Relaxed structures: Ca4MgTe5

Hydrostatic pressure was applied to Ca4MgTe5. The atoms and the lattice relaxed at each pressure.

Ca4MgTe5 (R-3m), relaxed in PBEsol (VASP):
{"group": "R-3m", "cell": {"a": 4.396, "c": 53.986}, "sites": [["Ca", "6c", 0, 0, 0.2007], ["Ca", "6c", 0, 0, 0.3978], ["Mg", "3a", 0, 0, 0], ["Te", "3b", 0, 0, 0.5], ["Te", "6c", 0, 0, 0.0985], ["Te", "6c", 0, 0, 0.3036]]}

Ca4MgTe5 (R-3m), at 1.5 GPa, relaxed in HSE06 (VASP):
{"group": "R-3m", "cell": {"a": 4.395, "c": 53.998}, "sites": [["Ca", "6c", 0, 0, 0.2008], ["Ca", "6c", 0, 0, 0.3975], ["Mg", "3a", 0, 0, 0], ["Te", "3b", 0, 0, 0.5], ["Te", "6c", 0, 0, 0.0983], ["Te", "6c", 0, 0, 0.3039]]}

Ca4MgTe5 (R-3m), at 1.5 GPa, relaxed in PBEsol (VASP):
{"group": "R-3m", "cell": {"a": 4.347, "c": 53.409}, "sites": [["Ca", "6c", 0, 0, 0.2007], ["Ca", "6c", 0, 0, 0.3978], ["Mg", "3a", 0, 0, 0], ["Te", "3b", 0, 0, 0.5], ["Te", "6c", 0, 0, 0.0985], ["Te", "6c", 0, 0, 0.3036]]}

Ca4MgTe5 (R-3m), at 1.5 GPa, relaxed in r2SCAN (VASP):
{"group": "R-3m", "cell": {"a": 4.402, "c": 54.104}, "sites": [["Ca", "6c", 0, 0, 0.2008], ["Ca", "6c", 0, 0, 0.3976], ["Mg", "3a", 0, 0, 0], ["Te", "3b", 0, 0, 0.5], ["Te", "6c", 0, 0, 0.0984], ["Te", "6c", 0, 0, 0.3037]]}

Ca4MgTe5 (R-3m), at 3 GPa, relaxed in HSE06 (VASP):
{"group": "R-3m", "cell": {"a": 4.35, "c": 53.479}, "sites": [["Ca", "6c", 0, 0, 0.2008], ["Ca", "6c", 0, 0, 0.3975], ["Mg", "3a", 0, 0, 0], ["Te", "3b", 0, 0, 0.5], ["Te", "6c", 0, 0, 0.0983], ["Te", "6c", 0, 0, 0.3039]]}

Ca4MgTe5 (R-3m), at 3 GPa, relaxed in PBEsol (VASP):
{"group": "R-3m", "cell": {"a": 4.304, "c": 52.9}, "sites": [["Ca", "6c", 0, 0, 0.2007], ["Ca", "6c", 0, 0, 0.3978], ["Mg", "3a", 0, 0, 0], ["Te", "3b", 0, 0, 0.5], ["Te", "6c", 0, 0, 0.0985], ["Te", "6c", 0, 0, 0.3036]]}

Ca4MgTe5 (R-3m), at 3 GPa, relaxed in r2SCAN (VASP):
{"group": "R-3m", "cell": {"a": 4.358, "c": 53.587}, "sites": [["Ca", "6c", 0, 0, 0.2008], ["Ca", "6c", 0, 0, 0.3976], ["Mg", "3a", 0, 0, 0], ["Te", "3b", 0, 0, 0.5], ["Te", "6c", 0, 0, 0.0984], ["Te", "6c", 0, 0, 0.3037]]}

Ca4MgTe5 (R-3m), at 6 GPa, relaxed in HSE06 (VASP):
{"group": "R-3m", "cell": {"a": 4.276, "c": 52.595}, "sites": [["Ca", "6c", 0, 0, 0.2008], ["Ca", "6c", 0, 0, 0.3975], ["Mg", "3a", 0, 0, 0], ["Te", "3b", 0, 0, 0.5], ["Te", "6c", 0, 0, 0.0983], ["Te", "6c", 0, 0, 0.3039]]}

Ca4MgTe5 (R-3m), at 6 GPa, relaxed in PBEsol (VASP):
{"group": "R-3m", "cell": {"a": 4.232, "c": 52.045}, "sites": [["Ca", "6c", 0, 0, 0.2008], ["Ca", "6c", 0, 0, 0.3977], ["Mg", "3a", 0, 0, 0], ["Te", "3b", 0, 0, 0.5], ["Te", "6c", 0, 0, 0.0985], ["Te", "6c", 0, 0, 0.3036]]}

Ca4MgTe5 (R-3m), at 6 GPa, relaxed in r2SCAN (VASP):
{"group": "R-3m", "cell": {"a": 4.284, "c": 52.716}, "sites": [["Ca", "6c", 0, 0, 0.2008], ["Ca", "6c", 0, 0, 0.3976], ["Mg", "3a", 0, 0, 0], ["Te", "3b", 0, 0, 0.5], ["Te", "6c", 0, 0, 0.0984], ["Te", "6c", 0, 0, 0.3037]]}
